Orthorhombic Sn2P2O from first principles

This crystal was derived from Ge2P2O (Cmc21; itself made from Si2N2O by substitution) by replacing Ge by Sn.

How was it computed?
GPAW relaxed the cell in PBEsol, with GPAW's PBE PAW data sets, plane waves to 800 eV, Gaussian smearing of 0.02 eV. That geometry also served for the hybrid PBEsol0 (VASP).

Computing times, on virtual CPUs of a shared server
Method | k-points | One run
PBEsol (GPAW) | 5×5×4 | 3.3 min on 4 CPUs
mBJ (VASP) | 5×5×4 | not given
PBEsol0 (VASP) | 3×3×2 | not given
One run is the wall time to compute the 10-atom cell from scratch, at fixed geometry with those k-points, plus any analysis of its bands, orbitals and charges, which differs between methods.

The PBEsol0 k-mesh misses a band edge, which was reached by a step of 0.49 eV along the PBEsol bands. The formation energy's elemental references include orthorhombic P.

Where are the atoms?
The crystal is orthorhombic (Cmc21). Its primitive cell in JSON:
{"lattice_angstrom": [[5.5141, -3.3341, 0.0], [5.5141, 3.3341, 0.0], [0.0, 0.0, 6.3438]], "species": ["O", "O", "P", "P", "P", "P", "Sn", "Sn", "Sn", "Sn"], "fractional": [[0.2774, 0.7226, 0.8452], [0.7226, 0.2774, 0.3452], [0.3403, 0.9363, 0.3414], [0.6597, 0.0637, 0.8414], [0.9363, 0.3403, 0.8414], [0.0637, 0.6597, 0.3414], [0.3214, 0.9911, 0.7396], [0.6786, 0.0089, 0.2396], [0.9911, 0.3214, 0.2396], [0.0089, 0.6786, 0.7396]]}

What is known of its stability?
At 0 K, PBEsol in the program VASP finds no imaginary vibration at the zone centre.

What does the calculation predict?
Method | Band gap (eV) | Formation energy (eV/atom) | Volume per atom (Å³)
PBEsol | 0.91 | −0.307 | 23.33
PBEsol0 | 2.30 | n/a | n/a

In PBEsol the gap is indirect; the conduction edge is mainly Sn s and P p. The machine-learned potential SevenNet-l3i5 disagrees on the volume per atom, giving 26.53 Å³. Local-orbital PBE in the program CP2K disagrees on the volume per atom, giving 25.85 Å³.